Relaxed structures: K2TaNbO6

In K2TaNbO6, every Nb atom was replaced by Sb or Bi. Each began in the structure of K2TaNbO6, and the atoms and the lattice relaxed within its symmetry.

K2TaNbO6 (Fm-3m), relaxed in r2SCAN+D3(BJ)-ATM:
{"group": "Fm-3m", "cell": {"a": 7.973}, "sites": [["K", "8c", 0.25, 0.25, 0.25], ["Nb", "4b", 0, 0, 0.5], ["O", "24e", 0, 0, 0.2498], ["Ta", "4a", 0, 0, 0]]}

K2TaSbO6 (Fm-3m), relaxed in r2SCAN:
{"group": "Fm-3m", "cell": {"a": 7.947}, "sites": [["K", "8c", 0.25, 0.25, 0.25], ["O", "24e", 0, 0, 0.2499], ["Sb", "4b", 0, 0, 0.5], ["Ta", "4a", 0, 0, 0]]}

K2TaBiO6 (Fm-3m), relaxed in r2SCAN+D3(BJ)-ATM:
{"group": "Fm-3m", "cell": {"a": 8.126}, "sites": [["Bi", "4b", 0, 0, 0.5], ["K", "8c", 0.25, 0.25, 0.25], ["O", "24e", 0, 0, 0.2433], ["Ta", "4a", 0, 0, 0]]}

K2TaBiO6 (Fm-3m), held on the lattice of K2TaNbO6, relaxed in r2SCAN:
{"group": "Fm-3m", "cell": {"a": 7.987}, "sites": [["Bi", "4b", 0, 0, 0.5], ["K", "8c", 0.25, 0.25, 0.25], ["O", "24e", 0, 0, 0.2441], ["Ta", "4a", 0, 0, 0]]}

K2TaBiO6 (Fm-3m), held on the lattice of K2TaNbO6, relaxed in PBEsol:
{"group": "Fm-3m", "cell": {"a": 7.972}, "sites": [["Bi", "4b", 0, 0, 0.5], ["K", "8c", 0.25, 0.25, 0.25], ["O", "24e", 0, 0, 0.2438], ["Ta", "4a", 0, 0, 0]]}
